Crystal record: RuNi6Al (P4/mmm)

RuNi6Al was modelled from FeNi6Al (P4/mmm; itself made from Ni3Fe by substitution) by replacing Fe by Ru.

We optimised the atoms and lattice with plane-wave PBE in VASP, keeping the symmetry. We then ran r2SCAN+rVV10 (VASP) on the result. For comparison we relaxed it with the machine-learned potential SevenNet-0.

Computing times, on virtual CPUs of a shared server
Method | k-points | One run
PBE (VASP) | 8×8×11 | 4.2 min on 2 CPUs
r2SCAN+rVV10 (VASP) | 8×8×11 | 8.1 min on 6 CPUs
SevenNet-0 | n/a | under 1 s on 1 CPU
One run is the wall time to compute the 8-atom cell from scratch, at fixed geometry with those k-points, plus any analysis of its bands, orbitals and charges, which differs between methods.

The density of states is a broadened average over interpolated bands, and can be 20% or more from the value at the Fermi level itself. Bulk RuNi6Al was computed with parallel spins. At its relaxed geometry under PBE, the lower of two antiparallel starts ends about 15 meV per magnetic atom higher, and no other order was tried.

data_RuNi6Al
_symmetry_space_group_name_H-M 'P4/mmm'
_symmetry_Int_Tables_number 123
_cell_length_a 5.066
_cell_length_b 5.066
_cell_length_c 3.611
_cell_angle_alpha 90
_cell_angle_beta 90
_cell_angle_gamma 90
loop_
_atom_site_label
_atom_site_fract_x
_atom_site_fract_y
_atom_site_fract_z
Al1 0 0 0
Ru1 0.5 0.5 0
Ni1 0 0.5 0
Ni2 0.2502 0.2502 0.5

At 0 K, SevenNet-0 finds no imaginary vibration in a supercell of 64 atoms.

Property | PBE | SevenNet-0 | r2SCAN+rVV10
Formation energy (eV/atom) | −0.156 | −0.203 | n/a
Spin moment per atom (μB) | 0.46 | n/a | 0.68
Volume per atom (Å³) | 11.58 | 11.39 | n/a
Bulk modulus (GPa) | n/a | 218 | n/a
Density of states at E_F (states/eV per atom) | 1.08 | n/a | 0.69

It has no band gap in PBE, and the states at the Fermi level are mainly Ni d.